Crystal record: Co3AgCu3 (P63mc)

The starting structure is that of Cu (P6_3/mmc), with 3/7 of the Cu replaced by Co and 1/7 of the Cu replaced by Ag in one ordered arrangement.

Method
Structure relaxed by PBEsol in the program VASP. Also run on that structure: r2SCAN (Quantum ESPRESSO) and TM (VASP). Relaxed separately: the machine-learned potential MACE-MPA-0.

Computing times, on virtual CPUs of a shared Intel Xeon server
Method | k-points | One run
PBEsol (VASP) | 13×13×1 | not given
r2SCAN (Quantum ESPRESSO) | 13×13×1 | 14 min on 16 CPUs
TM (VASP) | 13×13×1 | not given
MACE-MPA-0 | n/a | under 1 s on 1 CPU
PBEsol+DMFT (w2dynamics) | 16×16×1 | not given
One run is the wall time to compute the 14-atom cell from scratch, at fixed geometry with those k-points, plus any analysis of its bands, orbitals and charges, which differs between methods. DMFT's k-points and times are for primitive cells, which can have fewer atoms, and one run covers its bands and all the iterations of its loop.

TM is Tao and Mo's meta-GGA, which comes from an expansion of the density matrix. The density of states is a broadened average over interpolated bands, and can be 20% or more from the value at the Fermi level itself. The spins were started parallel, and another order may lie lower.

Structure
The crystal is hexagonal (P63mc). Its primitive cell in POSCAR format:
Co3AgCu3
1.0
2.5501 0 0
-1.275 2.2084 0
0 0 29.3439
Co Cu Ag
6 6 2
Direct
0.3333 0.6667 0.0347
0.6667 0.3333 0.0981
0.6667 0.3333 0.2559
0.6667 0.3333 0.5347
0.3333 0.6667 0.5981
0.3333 0.6667 0.7559
0.3333 0.6667 0.3245
0.6667 0.3333 0.3947
0.3333 0.6667 0.4649
0.6667 0.3333 0.8245
0.3333 0.6667 0.8947
0.6667 0.3333 0.9649
0.3333 0.6667 0.1773
0.6667 0.3333 0.6773

Stability
At 0 K, MACE-MPA-0 finds no imaginary vibration at the zone centre. In PBEsol it is unstable against its elements.

Properties
Property | Method and value
Formation energy (eV/atom) | PBEsol gives 0.197, MACE-MPA-0 gives 0.195
Bulk modulus (GPa) | MACE-MPA-0 gives 138
Density of states within 0.4 eV of E_F (states/eV per atom) | PBEsol gives 0.73, r2SCAN gives 0.50, TM gives 0.61